Orthorhombic Mg2Zn2S3Te from first principles

This crystal was derived from Zn4S3Te (Amm2; itself made from ZnS by substitution) by replacing 50% of the Zn by Mg in an ordered pattern.

We optimised the atoms and lattice with plane-wave PBE in VASP, keeping the symmetry. We then ran the hybrid PBE0@PBE (GPAW) on the result. For comparison we relaxed it with the machine-learned potential MACE-MPA-0 and r2SCAN (GPAW).

Computing times, on virtual CPUs of a shared server
Method | k-points | One run
PBE (VASP) | 7×4×4 | not given
r2SCAN (GPAW) | 7×4×4 | 8.7 min on 6 CPUs
PBE0@PBE (GPAW) | 4×2×2 | 2.7 min on 2 CPUs
MACE-MPA-0 | n/a | under 1 s on 1 CPU
One run is the wall time to compute the 8-atom cell from scratch, at fixed geometry with those k-points, plus any analysis of its bands, orbitals and charges, which differs between methods.

Spin-orbit coupling is left out of the properties listed below, though the crystal holds Te. The formation energy's elemental references include the S8 molecule.

The crystal is orthorhombic, Amm2 (No. 38), with a = 4.051 Å, b = 8.189 Å, c = 11.556 Å. Its sites are S 4d (0, 0.244, 0.1297), 2b (1/2, 0, 0.8649); Mg 2a (0, 0, 0.9948), 2a (0, 0, 0.5248); Zn 4e (1/2, 0.263, 0.2430); Te 2b (1/2, 0, 0.3701). Zn has 3 S at 2.40 to 2.42 and 1 Te at 2.61 Å.

Property | Method and value
Band gap (eV) | PBE gives 1.02, PBE0@PBE gives 2.56, r2SCAN gives 1.58
Formation energy (eV/atom) | PBE gives −0.938, MACE-MPA-0 gives −0.943
Volume per atom (Å³) | PBE gives 23.96, MACE-MPA-0 gives 24.07, r2SCAN gives 23.32
Bulk modulus (GPa) | PBE gives 53, MACE-MPA-0 gives 51
Harmonic-mean electron mass (m_e) | PBE gives 0.191
Harmonic-mean hole mass (m_e) | PBE gives 0.42
Shear modulus (GPa) | PBE gives 22, MACE-MPA-0 gives 19

In PBE the gap is direct; the valence edge is mainly Te p; the conduction edge is mainly Zn s and S s.

At 0 K, PBE finds no imaginary vibration at the zone centre. Its PBE energy of mixing from Zn4S3Te and Mg4S3Te in the Amm2 structure is +9 meV/atom.